Relaxed structures: K3AuO

In K3AuO, every Au atom was replaced by Br or I. Each began in the structure of K3AuO, and the atoms and the lattice relaxed within its symmetry.

K3AuO (Pm-3m), relaxed in PBE+D3(BJ) (CP2K):
{"group": "Pm-3m", "cell": {"a": 5.214}, "sites": [["Au", "1a", 0, 0, 0], ["K", "3c", 0, 0.5, 0.5], ["O", "1b", 0.5, 0.5, 0.5]]}

K3BrO (Pm-3m), relaxed in PBE+D3(BJ) (CP2K):
{"group": "Pm-3m", "cell": {"a": 5.184}, "sites": [["Br", "1a", 0, 0, 0], ["K", "3c", 0, 0.5, 0.5], ["O", "1b", 0.5, 0.5, 0.5]]}

K3IO (Pm-3m), relaxed in r2SCAN (VASP):
{"group": "Pm-3m", "cell": {"a": 5.301}, "sites": [["I", "1a", 0, 0, 0], ["K", "3c", 0, 0.5, 0.5], ["O", "1b", 0.5, 0.5, 0.5]]}

K3IO (Pm-3m), relaxed in PBE+D3(BJ) (CP2K):
{"group": "Pm-3m", "cell": {"a": 5.278}, "sites": [["I", "1a", 0, 0, 0], ["K", "3c", 0, 0.5, 0.5], ["O", "1b", 0.5, 0.5, 0.5]]}

K3BrO (Pm-3m), held on the lattice of K3AuO, relaxed in r2SCAN (VASP):
{"group": "Pm-3m", "cell": {"a": 5.229}, "sites": [["Br", "1a", 0, 0, 0], ["K", "3c", 0, 0.5, 0.5], ["O", "1b", 0.5, 0.5, 0.5]]}

K3BrO (Pm-3m), held on the lattice of K3AuO, relaxed in PBE+D3(BJ) (CP2K):
{"group": "Pm-3m", "cell": {"a": 5.214}, "sites": [["Br", "1a", 0, 0, 0], ["K", "3c", 0, 0.5, 0.5], ["O", "1b", 0.5, 0.5, 0.5]]}
